Crystal record: VCoSn (P-62c)

The starting structure is that of ZrRhSn (P-62c), with Zr replaced by V, and Rh replaced by Co.

VASP relaxed the atoms and the lattice in PBE, with PBE PAW potentials (V_pv, Co, Sn_d), a 520 eV cutoff, Gaussian smearing of 0.1 eV and 5×5×4 k-points along the computed cell's own vectors. The spins are collinear and spin–orbit coupling is left out, so no moment has an orbital part. An atom's moment is the part within a sphere round it, so the atoms' moments needn't add up to the cell's. In a test, a search of spin orders like the one below ended with antiparallel spins for three in four known antiferromagnets, and with parallel ones for seven in eight ferromagnets.

Computing times, on virtual CPUs of a shared Intel Xeon server
Method | k-points | Work | Runs | Total CPU time
PBE (VASP) | 5×5×4 | 1 cell of 18 atoms, relaxed | 6 | 3.7 h
A total includes any relaxation, mostly from another method's geometry, and further runs for band edges, spin states, other properties or references, whose cells and meshes can differ.

The PBE formation energy is against the pure elements, each relaxed by the same method, and has no fitted corrections. In a test on known compounds, such values lay typically 0.05 eV per atom from measured enthalpies, and over 0.18 in one case of ten.

The crystal is hexagonal (P-62c). Its 18-atom cell in extended XYZ format, in Å:
18
Lattice="6.9409 0 0 -3.4704 6.011 0 0 0 6.5438" pbc="T T T"
V 0.819 5.957 4.908
V 1.279 2.323 4.908
V -2.098 3.742 4.908
V 4.289 0.054 1.636
V 1.372 2.269 1.636
V 4.749 3.688 1.636
Co 3.47 2.004 6.136
Co 3.47 2.004 3.68
Co 0 4.007 0.408
Co 0 4.007 2.864
Co 0 0 4.908
Co 0 0 1.636
Sn 1.97 0 0
Sn 2.485 4.305 3.272
Sn -0.985 1.706 3.272
Sn -0.985 1.706 0
Sn 2.485 4.305 0
Sn 1.97 0 3.272

Spin moments in μB, in the same order of atoms:
PBE: 0.05 0.05 0.05 0.05 0.05 0.05 −0.02 −0.02 −0.02 −0.02 0.01 0.01 0.00 0.00 0.00 0.00 0.00 0.00

Property | Method and value
Net spin moment of the 18-atom cell | PBE gives 0.26 μB
Formation energy | PBE gives 0.039 eV/atom
Volume | PBE gives 15.17 Å³ per atom

In PBE the state given has no atom with a moment of 0.1 μB or more, and no gap or one of under 0.1 eV. Its spins started with sizes of 2.5 μB on V and 2.5 μB on Co. The crystal was first relaxed from a start with parallel spins, and two other patterns of signs were then tried at that geometry. The first state is the one given. The nearest other had parallel spins, with a net moment of 0.50 μB for this cell, and lay within 1 meV per atom of Co or V of it, above or below. So small a difference leaves the true order open. The relaxation kept the symmetry of the atoms and their starting spins. Any distortions of under 0.02 Å were then averaged out.

As the formation energy is positive, the crystal is unstable against its elements in this method.